Relaxed structures: Au4Si

In Au4Si, every Au atom was replaced by Cu, Zn or Ag. Each began in the structure of Au4Si, and the atoms and the lattice relaxed within its symmetry.

Au4Si (Im-3m), relaxed in r2SCAN (our DFT code):
{"group": "Im-3m", "cell": {"a": 5.784}, "sites": [["Au", "8c", 0.25, 0.25, 0.25], ["Si", "2a", 0, 0, 0]]}

Au4Si (Im-3m), relaxed in PBEsol (our DFT code):
{"group": "Im-3m", "cell": {"a": 5.738}, "sites": [["Au", "8c", 0.25, 0.25, 0.25], ["Si", "2a", 0, 0, 0]]}

Au4Si (Im-3m), relaxed in LDA (GPAW):
{"group": "Im-3m", "cell": {"a": 5.717}, "sites": [["Au", "8c", 0.25, 0.25, 0.25], ["Si", "2a", 0, 0, 0]]}

Au4Si (Im-3m), relaxed in HISS (our DFT code):
{"group": "Im-3m", "cell": {"a": 5.793}, "sites": [["Au", "8c", 0.25, 0.25, 0.25], ["Si", "2a", 0, 0, 0]]}

Au4Si (Im-3m), relaxed in HSE06 (our DFT code):
{"group": "Im-3m", "cell": {"a": 5.803}, "sites": [["Au", "8c", 0.25, 0.25, 0.25], ["Si", "2a", 0, 0, 0]]}

Au4Si (Im-3m), relaxed in AM05 (SIESTA):
{"group": "Im-3m", "cell": {"a": 5.758}, "sites": [["Au", "8c", 0.25, 0.25, 0.25], ["Si", "2a", 0, 0, 0]]}

Cu4Si (Im-3m), unstable to distortion according to a learned potential, relaxed in PBEsol (our DFT code):
{"group": "Im-3m", "cell": {"a": 5.258}, "sites": [["Cu", "8c", 0.25, 0.25, 0.25], ["Si", "2a", 0, 0, 0]]}

Cu4Si (Im-3m), unstable to distortion according to a learned potential, relaxed in HISS (our DFT code):
{"group": "Im-3m", "cell": {"a": 5.36}, "sites": [["Cu", "8c", 0.25, 0.25, 0.25], ["Si", "2a", 0, 0, 0]]}

Cu4Si (Im-3m), unstable to distortion according to a learned potential, relaxed in HSE06 (our DFT code):
{"group": "Im-3m", "cell": {"a": 5.364}, "sites": [["Cu", "8c", 0.25, 0.25, 0.25], ["Si", "2a", 0, 0, 0]]}

Cu4Si (Im-3m), unstable to distortion according to a learned potential, relaxed in AM05 (SIESTA):
{"group": "Im-3m", "cell": {"a": 5.276}, "sites": [["Cu", "8c", 0.25, 0.25, 0.25], ["Si", "2a", 0, 0, 0]]}

Zn4Si (Im-3m), unstable to distortion according to a learned potential, relaxed in PBEsol (our DFT code):
{"group": "Im-3m", "cell": {"a": 5.588}, "sites": [["Si", "2a", 0, 0, 0], ["Zn", "8c", 0.25, 0.25, 0.25]]}

Zn4Si (Im-3m), unstable to distortion according to a learned potential, relaxed in HISS (our DFT code):
{"group": "Im-3m", "cell": {"a": 5.679}, "sites": [["Si", "2a", 0, 0, 0], ["Zn", "8c", 0.25, 0.25, 0.25]]}

Zn4Si (Im-3m), unstable to distortion according to a learned potential, relaxed in HSE06 (our DFT code):
{"group": "Im-3m", "cell": {"a": 5.713}, "sites": [["Si", "2a", 0, 0, 0], ["Zn", "8c", 0.25, 0.25, 0.25]]}

Zn4Si (Im-3m), unstable to distortion according to a learned potential, relaxed in AM05 (SIESTA):
{"group": "Im-3m", "cell": {"a": 5.503}, "sites": [["Si", "2a", 0, 0, 0], ["Zn", "8c", 0.25, 0.25, 0.25]]}

Ag4Si (Im-3m), unstable to distortion according to a learned potential, relaxed in PBEsol (our DFT code):
{"group": "Im-3m", "cell": {"a": 5.778}, "sites": [["Ag", "8c", 0.25, 0.25, 0.25], ["Si", "2a", 0, 0, 0]]}

Ag4Si (Im-3m), unstable to distortion according to a learned potential, relaxed in LDA (GPAW):
{"group": "Im-3m", "cell": {"a": 5.707}, "sites": [["Ag", "8c", 0.25, 0.25, 0.25], ["Si", "2a", 0, 0, 0]]}

Ag4Si (Im-3m), unstable to distortion according to a learned potential, relaxed in HISS (our DFT code):
{"group": "Im-3m", "cell": {"a": 5.894}, "sites": [["Ag", "8c", 0.25, 0.25, 0.25], ["Si", "2a", 0, 0, 0]]}

Ag4Si (Im-3m), unstable to distortion according to a learned potential, relaxed in HSE06 (our DFT code):
{"group": "Im-3m", "cell": {"a": 5.896}, "sites": [["Ag", "8c", 0.25, 0.25, 0.25], ["Si", "2a", 0, 0, 0]]}

Ag4Si (Im-3m), unstable to distortion according to a learned potential, relaxed in AM05 (SIESTA):
{"group": "Im-3m", "cell": {"a": 5.799}, "sites": [["Ag", "8c", 0.25, 0.25, 0.25], ["Si", "2a", 0, 0, 0]]}

Zn4Si (Im-3m), held on the lattice of Au4Si, relaxed in r2SCAN (our DFT code):
{"group": "Im-3m", "cell": {"a": 5.785}, "sites": [["Si", "2a", 0, 0, 0], ["Zn", "8c", 0.25, 0.25, 0.25]]}

Zn4Si (Im-3m), held on the lattice of Au4Si, relaxed in PBEsol (our DFT code):
{"group": "Im-3m", "cell": {"a": 5.738}, "sites": [["Si", "2a", 0, 0, 0], ["Zn", "8c", 0.25, 0.25, 0.25]]}

Zn4Si (Im-3m), held on the lattice of Au4Si, relaxed in HISS (our DFT code):
{"group": "Im-3m", "cell": {"a": 5.793}, "sites": [["Si", "2a", 0, 0, 0], ["Zn", "8c", 0.25, 0.25, 0.25]]}

Zn4Si (Im-3m), held on the lattice of Au4Si, relaxed in HSE06 (our DFT code):
{"group": "Im-3m", "cell": {"a": 5.803}, "sites": [["Si", "2a", 0, 0, 0], ["Zn", "8c", 0.25, 0.25, 0.25]]}

Zn4Si (Im-3m), held on the lattice of Au4Si, relaxed in AM05 (SIESTA):
{"group": "Im-3m", "cell": {"a": 5.759}, "sites": [["Si", "2a", 0, 0, 0], ["Zn", "8c", 0.25, 0.25, 0.25]]}
